Trigonal LiSn3BiTe5 from first principles

The starting structure is a calculated one, made by putting other elements into a structure from the Materials Project or the Crystallography Open Database and relaxing it with the learned potential PET-OMat.

How was it computed?
Our DFT code relaxed the cell in HSE06, with our DFT code's soft PAW datasets, plane waves to 420 eV, Gaussian smearing of 0.02 eV. A copy was also relaxed with r2SCAN (our DFT code) and the machine-learned potential PET-OMAD-S.

Computing times, on virtual CPUs of a shared AMD EPYC server
Method | k-points | One run
HSE06 (our DFT code) | 7×7×7 | 59 s on 16 CPUs
HSE06 (VASP) | 4×4×4 | not given
r2SCAN (our DFT code) | 7×7×7 | 2.9 min on 1 CPU
LAK (VASP) | 7×7×7 | not given
HSEsol (VASP) | 4×4×4 | not given
PET-OMAD-S | n/a | under 1 s on 1 CPU
One run is the wall time to compute the 10-atom cell from scratch, at fixed geometry with those k-points, plus any analysis of its bands, orbitals and charges, which differs between methods. Semilocal runs correct the energies, forces and stresses of HSE06 (VASP) for a coarse k-mesh, and a single run's time leaves them out.

Spin-orbit coupling is left out of the properties listed below, though the crystal holds Bi and Te.

What does the calculation predict?
Band gap (eV): HSE06 gives 0.53, r2SCAN gives 0.47
Formation energy (eV/atom): HSE06 gives −0.394, r2SCAN gives −0.397, PET-OMAD-S gives −0.380
Volume per atom (Å³): HSE06 gives 31.46, r2SCAN gives 31.85, PET-OMAD-S gives 30.12
Bulk modulus (GPa): PET-OMAD-S gives 33

In HSE06 the gap is direct; the valence edge is mainly Te p and Sn s. PBEsol in our DFT code disagrees on the band gap, giving 0.18 eV.

What is known of its stability?
At 0 K, PBEsol in our DFT code finds no imaginary vibration at the zone centre.

Where are the atoms?
The crystal is trigonal (R3m). Its primitive cell in extended XYZ format, in Å:
10
Lattice="-4.4356 0 0 2.2178 -3.8414 0 2.2178 1.2805 18.4651" pbc="T T T"
Li 0 -2.561 18.381
Sn 0 -2.561 7.078
Sn -2.218 -1.28 3.275
Sn 0 0 10.906
Te 0 -2.561 13.057
Te 0 -2.561 1.625
Te 2.218 -1.28 9.251
Te 0 0 16.702
Te 0 0 5.444
Bi 2.218 -1.28 14.869